Crystal record: Au5Ag4Zn4 (I4/m)

The starting structure is a calculated one from the Alexandria database (agm005714812).

r2SCAN: meta-GGA DFT (our DFT code), gave the structure
PBEsol: plane-wave DFT (our DFT code), relaxed for itself
PET-OMat-S: machine-learned potential, relaxed for itself

Computing times, on virtual CPUs of a shared AMD EPYC server
Method | k-points | One run
r2SCAN (our DFT code) | 8×8×8 | 96 s on 2 CPUs
r2SCAN (VASP) | 8×8×8 | not given
PBEsol (our DFT code) | 8×8×8 | 1.8 min on 1 CPU
HSE06 (our DFT code) | 8×8×8 | 90 s on 16 CPUs
PET-OMat-S | n/a | under 1 s on 1 CPU
One run is the wall time to compute the 13-atom cell from scratch, at fixed geometry with those k-points, plus any analysis of its bands, orbitals and charges, which differs between methods.

The density of states is a broadened average over interpolated bands, and can be 20% or more from the value at the Fermi level itself.

Property | Method and value
Formation energy (eV/atom) | r2SCAN gives −0.133, PBEsol gives −0.141, PET-OMat-S gives −0.149
Volume per atom (Å³) | r2SCAN gives 16.37, PBEsol gives 15.93, PET-OMat-S gives 16.90
Bulk modulus (GPa) | PBEsol gives 137, PET-OMat-S gives 104
Density of states within 0.4 eV of E_F (states/eV per atom) | r2SCAN gives 0.27, PBEsol gives 0.28
Shear modulus (GPa) | PBEsol gives 26, PET-OMat-S gives 22
Debye temperature from elasticity (K) | PBEsol gives 187, PET-OMat-S gives 172
Highest phonon at Γ (cm⁻¹) | PBEsol gives 175, PET-OMat-S gives 161

It has no band gap in r2SCAN. It has none in HSE06 either.

At 0 K, PBEsol finds no imaginary vibration at the zone centre.

The crystal is tetragonal (I4/m). Its primitive cell in fractional coordinates:
a, b, c = 7.452, 7.452, 7.452 Å; α, β, γ = 94.46°, 94.46°, 147.61°
Zn 0.1341 0.7691 0.9033
Zn 0.8659 0.2309 0.0967
Zn 0.2309 0.1341 0.365
Zn 0.7691 0.8659 0.635
Ag 0.0901 0.388 0.4781
Ag 0.9099 0.612 0.5219
Ag 0.612 0.0901 0.7021
Ag 0.388 0.9099 0.2979
Au 0 0 0
Au 0.3067 0.5727 0.8795
Au 0.6933 0.4273 0.1205
Au 0.4273 0.3067 0.734
Au 0.5727 0.6933 0.266